Computed properties of Cu3SbTe4 (C2/m)

This crystal was modelled from Ag3SbTe4 (C2/m) by replacing Ag by Cu.

Structure relaxed by r2SCAN in the program VASP. Relaxed separately: PBEsol (VASP) and the machine-learned potential PET-MAD-S 1.6.

Computing times, on virtual CPUs of a shared Intel Xeon server
Method | k-points | One run
r2SCAN (VASP) | 6×6×9 | not given
r2SCAN (GPAW) | 6×6×9 | 4.7 min on 8 CPUs
PBEsol (VASP) | 6×6×9 | not given
r2SCAN-L (VASP) | 6×6×9 | not given
HSE06 (VASP) | 6×6×8 | not given
PET-MAD-S 1.6 | n/a | under 1 s on 1 CPU
One run is the wall time to compute the 8-atom cell from scratch, at fixed geometry with those k-points, plus any analysis of its bands, orbitals and charges, which differs between methods. HSE06 (VASP) takes its exact exchange from every second k-point along each axis.

A machine-learned potential finds that this structure, once disturbed, distorts and gains at least 7 meV per atom. The density of states is a broadened average over interpolated bands, and can be 20% or more from the value at the Fermi level itself.

The crystal is monoclinic, C2/m (No. 12), with a = 11.157 Å, b = 8.133 Å, c = 4.232 Å, β = 91.7°. Its sites are Cu 2a (0, 0, 0), 4f (1/4, 1/4, 1/2); Sb 2b (0, 1/2, 0); Te 4h (0, 0.231, 1/2), 4i (0.2355, 0, 0.128).

Property | r2SCAN | PBEsol | PET-MAD-S 1.6
Formation energy (eV/atom) | 0.002 | 0.016 | 0.009
Volume per atom (Å³) | 23.99 | 22.86 | 24.00
Bulk modulus (GPa) | n/a | n/a | 50
Density of states at E_F (states/eV per atom) | 0.39 | 0.41 | n/a

It has no band gap in r2SCAN, and the states at the Fermi level are mainly Te p and Cu d. It has none in HSE06 either.

At 0 K, PET-MAD-S 1.6 finds it unstable, with imaginary vibration in a supercell of 64 atoms (down to 41i cm⁻¹).